Relaxed structures: Hf2ZrTiN4

Biaxial strain was applied to Hf2ZrTiN4 in the (001) plane. Positive strain is tensile. Indices refer to the conventional cell of the ordered crystal (P2/m). The atoms and the rest of the lattice relaxed, so that the only stress is the imposed one.

Hf2ZrTiN4 (P2/m), -2% biaxial strain in the (001) plane, relaxed in PBEsol (GPAW):
{"group": "P2/m", "cell": {"a": 5.343, "b": 3.094, "c": 5.528, "beta": 108.87}, "sites": [["Hf", "1a", 0, 0, 0], ["Hf", "1f", 0, 0.5, 0.5], ["N", "2m", 0.2494, 0, 0.7428], ["N", "2n", 0.2549, 0.5, 0.2584], ["Ti", "1g", 0.5, 0, 0.5], ["Zr", "1e", 0.5, 0.5, 0]]}

Hf2ZrTiN4 (P2/m), +1% biaxial strain in the (001) plane, relaxed in PBEsol (GPAW):
{"group": "P2/m", "cell": {"a": 5.421, "b": 3.189, "c": 5.507, "beta": 109.9}, "sites": [["Hf", "1a", 0, 0, 0], ["Hf", "1e", 0.5, 0.5, 0], ["N", "2m", 0.2556, 0, 0.7517], ["N", "2n", 0.256, 0.5, 0.2526], ["Ti", "1g", 0.5, 0, 0.5], ["Zr", "1f", 0, 0.5, 0.5]]}

Hf2ZrTiN4 (P2/m), +2% biaxial strain in the (001) plane, relaxed in PBEsol (GPAW):
{"group": "P2/m", "cell": {"a": 5.391, "b": 3.221, "c": 5.561, "beta": 110.22}, "sites": [["Hf", "1a", 0, 0, 0], ["Hf", "1e", 0.5, 0.5, 0], ["N", "2m", 0.2552, 0, 0.7521], ["N", "2n", 0.2553, 0.5, 0.2518], ["Ti", "1g", 0.5, 0, 0.5], ["Zr", "1f", 0, 0.5, 0.5]]}

Hf2ZrTiN4 (P2/m), +2% biaxial strain in the (001) plane, other dimensions held, relaxed in PBEsol (GPAW):
{"group": "P2/m", "cell": {"a": 5.468, "b": 3.221, "c": 5.561, "beta": 109.91}, "sites": [["Hf", "1a", 0, 0, 0], ["Hf", "1e", 0.5, 0.5, 0], ["N", "2m", 0.2553, 0, 0.7528], ["N", "2n", 0.2549, 0.5, 0.2511], ["Ti", "1g", 0.5, 0, 0.5], ["Zr", "1f", 0, 0.5, 0.5]]}
